Relaxed structures from a DFT study of Al on Ga's site in GaAs (F-43m); neutral

They can include metastable forms, forms that only their symmetry keeps from distorting, and reference structures, such as a clean host or a free molecule. Many lattices were held, and may come from another functional.

A supercell with the defect (1 Al, 32 As and 31 Ga atoms), relaxed in r2SCAN:
64
Lattice="0 11.3437 0 -11.3437 0 0 0 0 11.3437" pbc="T T T"
Ga -5.672 -0.001 0
Al -0.001 -0.001 0
Ga -8.507 2.836 0.002
Ga -2.837 2.836 -0.001
Ga -5.672 5.671 0
Ga -0.001 5.671 0
Ga -8.507 8.506 -0.001
Ga -2.837 8.506 0.002
As -9.927 1.417 1.416
As -4.253 1.418 1.417
As -7.089 4.255 1.418
As -1.417 4.254 1.417
As -9.925 7.091 1.417
As -4.254 7.09 1.417
As -7.09 9.926 1.417
As -1.416 9.928 1.416
Ga -8.507 0.001 2.837
Ga -5.672 2.835 2.836
Ga 0.001 2.836 2.837
Ga -8.508 5.672 2.836
Ga -2.836 5.671 2.836
Ga -5.673 8.507 2.836
Ga -0.002 8.506 2.837
Ga -2.837 11.342 2.837
As -7.089 1.419 4.254
As -1.417 1.418 4.253
As -9.925 4.255 4.254
As -4.253 4.254 4.253
As -7.089 7.09 4.253
As -1.417 7.09 4.254
As -9.925 9.926 4.253
As -4.254 9.926 4.254
Ga -5.672 -0.001 5.672
Ga -0.001 -0.001 5.672
Ga -8.508 2.835 5.673
Ga -2.836 2.835 5.672
Ga -5.672 5.671 5.672
Ga -0.001 5.671 5.672
Ga -8.509 8.507 5.672
Ga -2.836 8.507 5.673
As -9.925 1.418 7.09
As -4.254 1.419 7.089
As -7.089 4.254 7.089
As -1.418 4.255 7.089
As -9.925 7.09 7.089
As -4.253 7.09 7.089
As -7.089 9.926 7.089
As -1.417 9.926 7.09
Ga -2.837 0.001 8.507
Ga -5.673 2.835 8.508
Ga -0.002 2.836 8.507
Ga -8.509 5.671 8.508
Ga -2.836 5.672 8.508
Ga -5.672 8.507 8.508
Ga 0.001 8.506 8.507
Ga -8.507 11.342 8.507
As -7.09 1.418 9.925
As -1.416 1.417 9.927
As -9.925 4.254 9.925
As -4.254 4.255 9.925
As -7.089 7.09 9.925
As -1.417 7.091 9.925
As -9.927 9.928 9.927
As -4.253 9.926 9.925

A supercell with the defect (1 Al, 108 As and 107 Ga atoms), relaxed in r2SCAN:
216
Lattice="0 17.0155 0 -17.0155 0 0 0 0 17.0155" pbc="T T T"
Ga -11.343 0 0
Ga -5.672 0 0
Al 0.001 0.001 -0.001
Ga -14.179 2.837 0.002
Ga -8.508 2.836 0
Ga -2.837 2.837 -0.001
Ga -11.343 5.672 0
Ga -5.672 5.672 0
Ga 0 5.672 0
Ga -14.179 8.508 0
Ga -8.508 8.508 0
Ga -2.836 8.508 0
Ga -11.343 11.343 0
Ga -5.672 11.344 0
Ga 0 11.344 0
Ga -14.179 14.179 -0.001
Ga -8.508 14.18 0
Ga -2.836 14.179 0.001
As -15.599 1.416 1.417
As -9.926 1.418 1.418
As -4.254 1.418 1.418
As -12.761 4.255 1.418
As -7.09 4.254 1.418
As -1.418 4.254 1.418
As -15.598 7.09 1.418
As -9.926 7.09 1.418
As -4.254 7.09 1.418
As -12.762 9.926 1.418
As -7.09 9.926 1.418
As -1.418 9.925 1.418
As -15.598 12.762 1.418
As -9.926 12.761 1.418
As -4.255 12.761 1.418
As -12.762 15.598 1.418
As -7.09 15.597 1.418
As -1.416 15.6 1.416
Ga -14.179 0.001 2.837
Ga -8.508 0 2.836
Ga -2.836 -0.001 2.836
Ga -11.343 2.836 2.836
Ga -5.672 2.836 2.836
Ga 0.001 2.837 2.837
Ga -14.179 5.672 2.836
Ga -8.508 5.672 2.836
Ga -2.836 5.672 2.836
Ga -11.344 8.508 2.836
Ga -5.672 8.508 2.836
Ga 0 8.508 2.836
Ga -14.18 11.344 2.836
Ga -8.508 11.344 2.836
Ga -2.836 11.344 2.836
Ga -11.344 14.18 2.836
Ga -5.672 14.18 2.836
Ga -0.001 14.179 2.836
As -12.761 1.418 4.255
As -7.09 1.418 4.254
As -1.418 1.418 4.254
As -15.598 4.254 4.255
As -9.926 4.254 4.254
As -4.254 4.254 4.254
As -12.762 7.09 4.254
As -7.09 7.09 4.254
As -1.418 7.09 4.254
As -15.598 9.926 4.254
As -9.926 9.926 4.254
As -4.254 9.926 4.254
As -12.762 12.762 4.254
As -7.09 12.761 4.254
As -1.418 12.761 4.255
As -15.598 15.597 4.254
As -9.926 15.597 4.254
As -4.255 15.597 4.255
Ga -11.343 0 5.672
Ga -5.672 0 5.672
Ga 0 0 5.672
Ga -14.179 2.836 5.672
Ga -8.508 2.836 5.672
Ga -2.836 2.836 5.672
Ga -11.344 5.672 5.672
Ga -5.672 5.672 5.672
Ga 0 5.672 5.672
Ga -14.179 8.508 5.672
Ga -8.508 8.508 5.672
Ga -2.836 8.508 5.672
Ga -11.344 11.344 5.672
Ga -5.672 11.344 5.672
Ga 0 11.344 5.672
Ga -14.18 14.18 5.672
Ga -8.508 14.18 5.672
Ga -2.836 14.18 5.672
As -15.598 1.418 7.09
As -9.926 1.418 7.09
As -4.254 1.418 7.09
As -12.762 4.254 7.09
As -7.09 4.254 7.09
As -1.418 4.254 7.09
As -15.598 7.09 7.09
As -9.926 7.09 7.09
As -4.254 7.09 7.09
As -12.762 9.926 7.09
As -7.09 9.926 7.09
As -1.418 9.926 7.09
As -15.598 12.761 7.09
As -9.926 12.761 7.09
As -4.254 12.761 7.09
As -12.762 15.597 7.09
As -7.09 15.597 7.09
As -1.418 15.597 7.09
Ga -14.179 0 8.508
Ga -8.508 0 8.508
Ga -2.836 0 8.508
Ga -11.344 2.836 8.508
Ga -5.672 2.836 8.508
Ga 0 2.836 8.508
Ga -14.179 5.672 8.508
Ga -8.508 5.672 8.508
Ga -2.836 5.672 8.508
Ga -11.344 8.508 8.508
Ga -5.672 8.508 8.508
Ga 0 8.508 8.508
Ga -14.179 11.344 8.508
Ga -8.508 11.344 8.508
Ga -2.836 11.344 8.508
Ga -11.344 14.18 8.508
Ga -5.672 14.18 8.508
Ga 0 14.18 8.508
As -12.762 1.418 9.926
As -7.09 1.418 9.926
As -1.418 1.418 9.926
As -15.598 4.254 9.926
As -9.926 4.254 9.926
As -4.254 4.254 9.926
As -12.762 7.09 9.926
As -7.09 7.09 9.926
As -1.418 7.09 9.926
As -15.598 9.925 9.926
As -9.926 9.926 9.926
As -4.254 9.926 9.926
As -12.762 12.761 9.926
As -7.09 12.761 9.926
As -1.418 12.761 9.926
As -15.598 15.597 9.926
As -9.926 15.597 9.926
As -4.254 15.597 9.926
Ga -11.343 0 11.343
Ga -5.672 0 11.343
Ga 0 0 11.343
Ga -14.18 2.836 11.344
Ga -8.508 2.836 11.344
Ga -2.836 2.836 11.343
Ga -11.344 5.672 11.344
Ga -5.672 5.672 11.344
Ga 0 5.672 11.343
Ga -14.179 8.508 11.344
Ga -8.508 8.508 11.344
Ga -2.836 8.508 11.343
Ga -11.344 11.344 11.344
Ga -5.672 11.344 11.344
Ga 0 11.343 11.343
Ga -14.179 14.18 11.343
Ga -8.508 14.18 11.344
Ga -2.836 14.18 11.344
As -15.598 1.418 12.762
As -9.926 1.418 12.762
As -4.255 1.418 12.761
As -12.762 4.254 12.762
As -7.09 4.254 12.762
As -1.418 4.255 12.761
As -15.598 7.09 12.762
As -9.926 7.09 12.762
As -4.254 7.09 12.762
As -12.762 9.926 12.762
As -7.09 9.926 12.762
As -1.418 9.926 12.762
As -15.598 12.761 12.761
As -9.926 12.761 12.762
As -4.254 12.762 12.762
As -12.761 15.597 12.761
As -7.09 15.597 12.762
As -1.418 15.598 12.762
Ga -8.508 0 14.179
Ga -2.837 0.001 14.179
Ga -11.344 2.836 14.18
Ga -5.672 2.836 14.179
Ga -0.002 2.837 14.179
Ga -14.18 5.672 14.18
Ga -8.508 5.672 14.179
Ga -2.836 5.672 14.179
Ga -11.344 8.508 14.179
Ga -5.672 8.508 14.179
Ga 0 8.508 14.179
Ga -14.18 11.344 14.18
Ga -8.508 11.344 14.179
Ga -2.836 11.344 14.18
Ga -11.343 14.18 14.179
Ga -5.672 14.18 14.18
Ga 0.001 14.179 14.179
Ga -14.179 17.014 14.179
As -12.762 1.418 15.598
As -7.09 1.418 15.598
As -1.417 1.416 15.599
As -15.598 4.253 15.598
As -9.926 4.254 15.598
As -4.255 4.254 15.598
As -12.762 7.09 15.598
As -7.09 7.09 15.598
As -1.418 7.09 15.598
As -15.598 9.925 15.598
As -9.926 9.925 15.598
As -4.254 9.926 15.598
As -12.761 12.761 15.598
As -7.09 12.761 15.598
As -1.418 12.762 15.598
As -15.599 15.598 15.599
As -9.926 15.597 15.598
As -4.254 15.597 15.598

A supercell with the defect (1 Al, 32 As and 31 Ga atoms), relaxed in HSE06 with r2SCAN's correction to the forces for the k-mesh:
64
Lattice="0 11.3332 0 -11.3332 0 0 0 0 11.3332" pbc="T T T"
Ga -5.667 0 0
Ga -8.499 2.834 0.001
Ga -2.834 2.834 -0.001
Ga -5.667 5.666 0
Ga 0 5.666 0
Ga -8.499 8.499 -0.001
Ga -2.835 8.498 0.001
Al -0.001 11.332 0.001
As -9.916 1.417 1.416
As -4.249 1.417 1.416
As -1.416 4.25 1.416
As -7.082 4.251 1.416
As -9.916 7.084 1.416
As -4.25 7.083 1.416
As -7.083 9.917 1.416
As -1.417 9.916 1.417
Ga -8.499 0.001 2.834
Ga -5.667 2.833 2.833
Ga 0.001 2.834 2.834
Ga -8.5 5.667 2.833
Ga -2.833 5.666 2.833
Ga -5.667 8.5 2.833
Ga -0.001 8.498 2.835
Ga -2.835 11.332 2.835
As -1.416 1.417 4.249
As -4.25 4.25 4.25
As -7.083 7.084 4.25
As -9.916 9.917 4.249
As -7.082 1.417 4.25
As -9.916 4.251 4.25
As -1.416 7.083 4.25
As -4.25 9.917 4.25
Ga -5.667 0 5.667
Ga 0 0 5.667
Ga -8.5 2.833 5.667
Ga -2.833 2.833 5.667
Ga -5.667 5.666 5.667
Ga 0 5.666 5.667
Ga -8.5 8.5 5.667
Ga -2.833 8.5 5.667
As -9.916 1.417 7.083
As -4.25 1.417 7.082
As -7.083 4.25 7.083
As -1.416 4.251 7.083
As -9.916 7.083 7.082
As -4.25 7.084 7.083
As -7.082 9.917 7.082
As -1.416 9.917 7.083
Ga -8.499 -0.001 8.499
Ga -2.834 0.001 8.499
Ga -5.667 2.833 8.5
Ga -0.001 2.834 8.499
Ga -8.5 5.666 8.5
Ga -2.833 5.667 8.5
Ga -5.667 8.5 8.5
Ga 0.001 8.499 8.499
As -7.083 1.417 9.916
As -1.416 1.417 9.916
As -9.916 4.25 9.916
As -4.25 4.251 9.916
As -7.082 7.083 9.916
As -1.416 7.084 9.916
As -9.916 9.918 9.916
As -4.249 9.917 9.916

A supercell with the defect (1 Al, 32 As and 31 Ga atoms), relaxed in PBEsol with r2SCAN's correction to the forces for the k-mesh:
64
Lattice="0 11.3667 0 -11.3667 0 0 0 0 11.3667" pbc="T T T"
Ga -5.684 0 0
Al -0.001 -0.001 0.001
Ga -8.525 2.842 0.002
Ga -2.842 2.842 -0.001
Ga -5.684 5.683 0
Ga 0 5.683 0
Ga -8.525 8.524 -0.001
Ga -2.843 8.524 0.002
As -9.947 1.419 1.418
As -4.262 1.421 1.42
As -7.103 4.263 1.42
As -1.42 4.263 1.42
As -9.946 7.105 1.42
As -4.263 7.104 1.42
As -7.104 9.947 1.42
As -1.419 9.948 1.419
Ga -8.525 0.001 2.842
Ga -5.683 2.841 2.842
Ga 0.001 2.842 2.842
Ga -8.526 5.683 2.842
Ga -2.842 5.683 2.842
Ga -5.684 8.525 2.842
Ga -0.002 8.524 2.843
Ga -2.843 11.365 2.843
As -7.103 1.421 4.263
As -1.42 1.421 4.262
As -9.946 4.263 4.263
As -4.262 4.263 4.262
As -7.104 7.105 4.262
As -1.42 7.104 4.263
As -9.946 9.946 4.262
As -4.262 9.946 4.263
Ga -5.684 -0.001 5.684
Ga 0 0 5.684
Ga -8.526 2.841 5.684
Ga -2.842 2.841 5.683
Ga -5.684 5.683 5.684
Ga 0 5.683 5.684
Ga -8.526 8.525 5.683
Ga -2.842 8.525 5.684
As -9.946 1.421 7.104
As -4.263 1.421 7.103
As -7.104 4.263 7.104
As -1.42 4.263 7.103
As -9.946 7.104 7.103
As -4.262 7.105 7.104
As -7.103 9.946 7.103
As -1.42 9.947 7.104
Ga -2.842 0.001 8.525
Ga -5.684 2.841 8.526
Ga -0.002 2.842 8.525
Ga -8.526 5.683 8.526
Ga -2.842 5.683 8.526
Ga -5.683 8.525 8.526
Ga 0.001 8.524 8.525
Ga -8.525 11.365 8.525
As -7.104 1.421 9.946
As -1.418 1.419 9.947
As -9.946 4.263 9.946
As -4.262 4.263 9.946
As -7.103 7.104 9.946
As -1.42 7.105 9.946
As -9.947 9.948 9.947
As -4.262 9.946 9.946
